Trigonal InSb3S6 from first principles

This crystal was derived from InSb3Te6 (R3m; itself made from Sb2Te3 by substitution) by replacing Te by S.

Method
We optimised the atoms and lattice with plane-wave PBE+D3(BJ) in VASP, keeping the symmetry. We then ran r2SCAN (VASP) on the result.

Computing times, on virtual CPUs of a shared server
Method | k-points | One run
PBE+D3(BJ) (VASP) | 7×7×7 | 3.3 min on 2 CPUs
r2SCAN (VASP) | 7×7×7 | 4.6 min on 6 CPUs
One run is the wall time to compute the 10-atom cell from scratch, at fixed geometry with those k-points, plus any analysis of its bands, orbitals and charges, which differs between methods.

The formation energy's elemental references include the S8 molecule.

Structure
data_InSb3S6
_symmetry_space_group_name_H-M 'R3m'
_symmetry_Int_Tables_number 160
_cell_length_a 3.868
_cell_length_b 3.868
_cell_length_c 53.764
_cell_angle_alpha 90
_cell_angle_beta 90
_cell_angle_gamma 120
loop_
_atom_site_label
_atom_site_fract_x
_atom_site_fract_y
_atom_site_fract_z
In1 0 0 0.7998
Sb1 0 0 0.7004
Sb2 0 0 0.1985
Sb3 0 0 0.3002
S1 0 0 0.6065
S2 0 0 0.8917
S3 0 0 0
S4 0 0 0.1106
S5 0 0 0.3938
S6 0 0 0.4985

In has 6 S at 2.54 to 2.82 Å; Sb has 6 S at 2.65 to 2.88 Å.

Properties
Property | PBE+D3(BJ) | r2SCAN
Band gap (eV) | 0.42 | 0.58
Formation energy (eV/atom) | −0.420 | n/a
Volume per atom (Å³) | 23.22 | n/a
Harmonic-mean electron mass (m_e) | 0.225 | 0.231
Harmonic-mean hole mass (m_e) | 0.71 | 0.56

In PBE+D3(BJ) the gap is direct; the valence edge is mainly S p and Sb s.